Crystal record: Fe2AlSn (P-3m1)

Fe2AlSn was modelled from FeAl (Pm-3m) by making a 3 + 3 superlattice of Al and Sn (111) planes.

How was it computed?
The geometry is from PBEsol (420 eV cutoff) under symmetry constraints. Values from the machine-learned potential PET-OMat-S and r2SCAN follow a separate relaxation.

Computing times, on virtual CPUs of a shared AMD EPYC server
Method | k-points | One run
PBEsol | 10×10×3 | 2 min on 1 CPU
r2SCAN | 10×10×3 | 1.8 min on 1 CPU
PET-OMat-S | n/a | under 1 s on 1 CPU
One run is the wall time to compute the 12-atom cell from scratch, at fixed geometry with those k-points, plus any analysis of its bands, orbitals and charges, which differs between methods.

Bulk Fe2AlSn (3 + 3 superlattice) was computed with parallel spins. At its relaxed geometry under PBEsol, one antiparallel start ends within 15 meV per magnetic atom, so the true order is left open.

Where are the atoms?
The crystal is trigonal (P-3m1). Its primitive cell in POSCAR format:
Fe2AlSn
1.0
4.1726 0 0
-2.0863 3.6136 0
0 0 10.3968
Sn Al Fe
3 3 6
Direct
0.3333 0.6667 0.0686
0.6667 0.3333 0.4314
0 0 0.25
0.3333 0.6667 0.5939
0.6667 0.3333 0.9061
0 0 0.75
0 0 0.987
0 0 0.513
0.3333 0.6667 0.3385
0.3333 0.6667 0.8239
0.6667 0.3333 0.1615
0.6667 0.3333 0.6761

What does the calculation predict?
Formation energy (eV/atom): PBEsol gives −0.058, PET-OMat-S gives 0.010
Spin moment per atom (μB): PBEsol gives 0.12, r2SCAN gives 0.97
Volume per atom (Å³): PBEsol gives 13.06, PET-OMat-S gives 13.66
Bulk modulus (GPa): PBEsol gives 178, PET-OMat-S gives 136

It has no band gap in PBEsol, and the states at the Fermi level are mainly Fe d.

What is known of its stability?
At 0 K, PBEsol finds no imaginary vibration at the zone centre, though r2SCAN finds a vibration that is very soft or unstable.